La3Al3Si (Imm2)

The starting structure is a calculated one from the Alexandria database (agm005964208).

How was it computed?
Structure relaxed by r2SCAN in our DFT code. Also run on that structure: the hybrid HSE06 (our DFT code) and the hybrid HSE12+SOC (our DFT code). Relaxed separately: PBEsol (our DFT code).

Computing times, on virtual CPUs of a shared AMD EPYC server
Method | k-points | One run
r2SCAN (our DFT code) | 8×8×8 | 2.2 min on 1 CPU
r2SCAN (VASP) | 8×8×8 | not given
PBEsol (our DFT code) | 8×8×8 | 96 s on 1 CPU
r2SCAN+SOC (our DFT code) | 8×8×8 | 2.6 min on 2 CPUs
HSE06 (our DFT code) | 8×8×8 | 90 s on 8 CPUs
HSE12+SOC (our DFT code) | 8×8×8 | 5.8 min on 16 CPUs
One run is the wall time to compute the 7-atom cell from scratch, at fixed geometry with those k-points, plus any analysis of its bands, orbitals and charges, which differs between methods.

HSE06 tends to make a metal's bands too wide and its moments too large, so a GGA is often nearer to measurement. HSE12+SOC tends to make a metal's bands too wide and its moments too large, so a GGA is often nearer to measurement. HSE12 is a refit of the screened hybrid HSE06, with more exact exchange. The density of states is a broadened average over interpolated bands, and can be 20% or more from the value at the Fermi level itself.

Where are the atoms?
The crystal is orthorhombic (Imm2). Its primitive cell in fractional coordinates:
a, b, c = 4.283, 4.552, 10.196 Å; α, β, γ = 102.9°, 102.12°, 90°
Al 0.4532 0.4532 0.9063
Al 0.1808 0.1808 0.3616
Al 0.7545 0.2545 0.509
Si 0.8824 0.3824 0.7647
La 0.9992 0.9992 0.9984
La 0.633 0.633 0.266
La 0.3205 0.8205 0.641

What does the calculation predict?
Formation energy (eV/atom): r2SCAN gives −0.570, PBEsol gives −0.491
Volume per atom (Å³): r2SCAN gives 27.03, PBEsol gives 25.84
Bulk modulus (GPa): PBEsol gives 57
Density of states at E_F (states/eV per atom): r2SCAN gives 0.70, HSE06 gives 0.56, PBEsol gives 0.84, HSE12+SOC gives 0.48
Shear modulus (GPa): PBEsol gives 29
Debye temperature from elasticity (K): PBEsol gives 274
Highest phonon at Γ (cm⁻¹): PBEsol gives 389

It has no band gap in r2SCAN, and the states at the Fermi level are mainly La d. It has none in HSE06 or HSE12+SOC either.

What is known of its stability?
At 0 K, PBEsol finds no imaginary vibration at the zone centre.